Relaxed structures: Cu8Sn

Films of Cu8Sn with (001) faces were cut to different thicknesses. Each has the bulk's composition, and bare surfaces. The in-plane lattice was held at the bulk's, and all atoms relaxed.

The (001) surface of Cu8Sn (I4/mmm), 3.7 Å film, relaxed in r2SCAN:
18
Lattice="7.7997 0 0 0 7.7997 0 0 0 14.853" pbc="T T F"
Sn 3.9 3.9 6.102
Cu 3.9 1.251 6.587
Cu 1.251 3.9 6.587
Cu 6.549 3.9 6.587
Cu 3.9 6.549 6.587
Cu 1.285 1.285 6.651
Cu 6.514 1.285 6.651
Cu 1.285 6.514 6.651
Cu 6.514 6.514 6.651
Cu 2.614 2.614 8.202
Cu 5.185 2.614 8.202
Cu 2.614 5.185 8.202
Cu 5.185 5.185 8.202
Cu 2.649 0 8.266
Cu 5.151 0 8.266
Cu 0 2.649 8.266
Cu 0 5.151 8.266
Sn 0 0 8.751

The (001) surface of Cu8Sn (I4/mmm), 3.7 Å film, relaxed in PBEsol:
18
Lattice="7.7682 0 0 0 7.7682 0 0 0 14.853" pbc="T T F"
Sn 3.884 3.884 6.121
Cu 3.884 1.246 6.587
Cu 1.283 1.283 6.644
Cu 6.485 1.283 6.644
Cu 1.246 3.884 6.587
Cu 6.522 3.884 6.587
Cu 1.283 6.485 6.644
Cu 3.884 6.522 6.587
Cu 6.485 6.485 6.644
Cu 2.601 2.601 8.208
Cu 5.167 2.601 8.208
Cu 2.601 5.167 8.208
Cu 5.167 5.167 8.208
Cu 2.638 0 8.266
Cu 5.131 0 8.266
Cu 0 2.638 8.266
Cu 0 5.131 8.266
Sn 0 0 8.732

The (001) surface of Cu8Sn (I4/mmm), 3.7 Å film, relaxed in r2SCAN+D3(BJ):
18
Lattice="7.7358 0 0 0 7.7358 0 0 0 14.853" pbc="T T F"
Sn 3.868 3.868 6.088
Cu 3.868 1.242 6.578
Cu 1.276 1.276 6.636
Cu 6.459 1.276 6.636
Cu 1.242 3.868 6.578
Cu 6.494 3.868 6.578
Cu 1.276 6.459 6.636
Cu 3.868 6.494 6.578
Cu 6.459 6.459 6.636
Cu 2.592 2.592 8.217
Cu 5.144 2.592 8.217
Cu 2.592 5.144 8.217
Cu 5.144 5.144 8.217
Cu 2.626 0 8.275
Cu 5.11 0 8.275
Cu 0 2.626 8.275
Cu 0 5.11 8.275
Sn 0 0 8.765

The (001) surface of Cu8Sn (I4/mmm), 5.6 Å film, relaxed in r2SCAN:
27
Lattice="7.7997 0 0 0 7.7997 0 0 0 16.7059" pbc="T T F"
Sn 3.9 3.9 6.279
Cu 3.9 1.246 6.632
Cu 1.359 1.359 6.588
Cu 6.44 1.359 6.588
Cu 1.246 3.9 6.632
Cu 6.554 3.9 6.632
Cu 1.359 6.44 6.588
Cu 6.44 6.44 6.588
Cu 3.9 6.554 6.632
Sn 0 0 8.353
Cu 2.64 0 8.353
Cu 5.16 0 8.353
Cu 0 2.64 8.353
Cu 2.601 2.601 8.353
Cu 5.199 2.601 8.353
Cu 0 5.16 8.353
Cu 2.601 5.199 8.353
Cu 5.199 5.199 8.353
Cu 3.9 1.246 10.074
Cu 1.359 1.359 10.118
Cu 6.44 1.359 10.118
Cu 1.246 3.9 10.074
Cu 6.554 3.9 10.074
Cu 1.359 6.44 10.118
Cu 6.44 6.44 10.118
Cu 3.9 6.554 10.074
Sn 3.9 3.9 10.427

The (001) surface of Cu8Sn (I4/mmm), 5.6 Å film, relaxed in PBEsol:
27
Lattice="7.7682 0 0 0 7.7682 0 0 0 16.7059" pbc="T T F"
Sn 3.884 3.884 6.283
Cu 3.884 1.243 6.637
Cu 1.352 1.352 6.589
Cu 6.416 1.352 6.589
Cu 1.243 3.884 6.637
Cu 6.525 3.884 6.637
Cu 1.352 6.416 6.589
Cu 6.416 6.416 6.589
Cu 3.884 6.525 6.637
Sn 0 0 8.353
Cu 2.628 0 8.353
Cu 5.14 0 8.353
Cu 0 2.628 8.353
Cu 2.587 2.587 8.353
Cu 5.181 2.587 8.353
Cu 0 5.14 8.353
Cu 2.587 5.181 8.353
Cu 5.181 5.181 8.353
Cu 3.884 1.243 10.068
Cu 1.352 1.352 10.117
Cu 6.416 1.352 10.117
Cu 1.243 3.884 10.068
Cu 6.525 3.884 10.068
Cu 1.352 6.416 10.117
Cu 6.416 6.416 10.117
Cu 3.884 6.525 10.068
Sn 3.884 3.884 10.423

The (001) surface of Cu8Sn (I4/mmm), 5.6 Å film, relaxed in r2SCAN+D3(BJ):
27
Lattice="7.7358 0 0 0 7.7358 0 0 0 16.7059" pbc="T T F"
Sn 3.868 3.868 6.236
Cu 3.868 1.238 6.615
Cu 1.347 1.347 6.576
Cu 6.389 1.347 6.576
Cu 1.238 3.868 6.615
Cu 6.498 3.868 6.615
Cu 1.347 6.389 6.576
Cu 6.389 6.389 6.576
Cu 3.868 6.498 6.615
Sn 0 0 8.353
Cu 2.623 0 8.353
Cu 5.113 0 8.353
Cu 0 2.623 8.353
Cu 2.584 2.584 8.353
Cu 5.151 2.584 8.353
Cu 0 5.113 8.353
Cu 2.584 5.151 8.353
Cu 5.151 5.151 8.353
Cu 3.868 1.238 10.091
Cu 1.347 1.347 10.13
Cu 6.389 1.347 10.13
Cu 1.238 3.868 10.091
Cu 6.498 3.868 10.091
Cu 1.347 6.389 10.13
Cu 6.389 6.389 10.13
Cu 3.868 6.498 10.091
Sn 3.868 3.868 10.47

The (001) surface of Cu8Sn (I4/mmm), 7.4 Å film, relaxed in r2SCAN:
36
Lattice="7.7997 0 0 0 7.7997 0 0 0 18.5589" pbc="T T F"
Sn 3.9 3.9 6.103
Cu 3.9 1.272 6.64
Cu 1.391 1.391 6.578
Cu 6.409 1.391 6.578
Cu 1.272 3.9 6.64
Cu 6.528 3.9 6.64
Cu 1.391 6.409 6.578
Cu 6.409 6.409 6.578
Cu 3.9 6.528 6.64
Sn 0 0 8.261
Cu 2.655 0 8.364
Cu 5.144 0 8.364
Cu 2.595 2.595 8.366
Cu 5.205 2.595 8.366
Cu 0 2.655 8.364
Cu 0 5.144 8.364
Cu 2.595 5.205 8.366
Cu 5.205 5.205 8.366
Cu 3.9 1.244 10.194
Cu 1.305 1.305 10.193
Cu 6.495 1.305 10.193
Cu 1.244 3.9 10.194
Cu 6.555 3.9 10.194
Cu 1.305 6.495 10.193
Cu 6.495 6.495 10.193
Cu 3.9 6.555 10.194
Sn 3.9 3.9 10.298
Cu 2.628 0 11.919
Cu 5.172 0 11.919
Cu 0 2.628 11.919
Cu 0 5.172 11.919
Cu 2.509 2.509 11.981
Cu 5.291 2.509 11.981
Cu 2.509 5.291 11.981
Cu 5.291 5.291 11.981
Sn 0 0 12.456

The (001) surface of Cu8Sn (I4/mmm), 7.4 Å film, relaxed in PBEsol:
36
Lattice="7.7682 0 0 0 7.7682 0 0 0 18.5589" pbc="T T F"
Sn 3.884 3.884 6.131
Cu 3.884 1.265 6.648
Cu 1.375 1.375 6.584
Cu 6.393 1.375 6.584
Cu 1.265 3.884 6.648
Cu 6.504 3.884 6.648
Cu 1.375 6.393 6.584
Cu 6.393 6.393 6.584
Cu 3.884 6.504 6.648
Sn 0 0 8.284
Cu 2.642 0 8.371
Cu 5.126 0 8.371
Cu 0 2.642 8.371
Cu 2.579 2.579 8.365
Cu 5.189 2.579 8.365
Cu 0 5.126 8.371
Cu 2.579 5.189 8.365
Cu 5.189 5.189 8.365
Cu 3.884 1.242 10.188
Cu 1.305 1.305 10.194
Cu 6.463 1.305 10.194
Cu 1.242 3.884 10.188
Cu 6.527 3.884 10.188
Cu 1.305 6.463 10.194
Cu 3.884 6.527 10.188
Cu 6.463 6.463 10.194
Sn 3.884 3.884 10.275
Cu 2.62 0 11.911
Cu 5.149 0 11.911
Cu 0 2.62 11.911
Cu 0 5.149 11.911
Cu 2.509 2.509 11.975
Cu 5.26 2.509 11.975
Cu 2.509 5.26 11.975
Cu 5.26 5.26 11.975
Sn 0 0 12.428

The (001) surface of Cu8Sn (I4/mmm), 7.4 Å film, relaxed in r2SCAN+D3(BJ):
36
Lattice="7.7358 0 0 0 7.7358 0 0 0 18.5589" pbc="T T F"
Sn 3.868 3.868 6.1
Cu 3.868 1.258 6.629
Cu 1.369 1.369 6.565
Cu 6.367 1.369 6.565
Cu 1.258 3.868 6.629
Cu 6.477 3.868 6.629
Cu 1.369 6.367 6.565
Cu 6.367 6.367 6.565
Cu 3.868 6.477 6.629
Sn 0 0 8.275
Cu 2.633 0 8.365
Cu 5.103 0 8.365
Cu 0 2.633 8.365
Cu 2.57 2.57 8.36
Cu 5.166 2.57 8.36
Cu 0 5.103 8.365
Cu 2.57 5.166 8.36
Cu 5.166 5.166 8.36
Cu 3.868 1.235 10.193
Cu 1.298 1.298 10.199
Cu 6.438 1.298 10.199
Cu 1.235 3.868 10.193
Cu 6.501 3.868 10.193
Cu 1.298 6.438 10.199
Cu 6.438 6.438 10.199
Cu 3.868 6.501 10.193
Sn 3.868 3.868 10.284
Cu 2.609 0 11.93
Cu 5.126 0 11.93
Cu 0 2.609 11.93
Cu 0 5.126 11.93
Cu 2.499 2.499 11.994
Cu 5.237 2.499 11.994
Cu 2.499 5.237 11.994
Cu 5.237 5.237 11.994
Sn 0 0 12.458
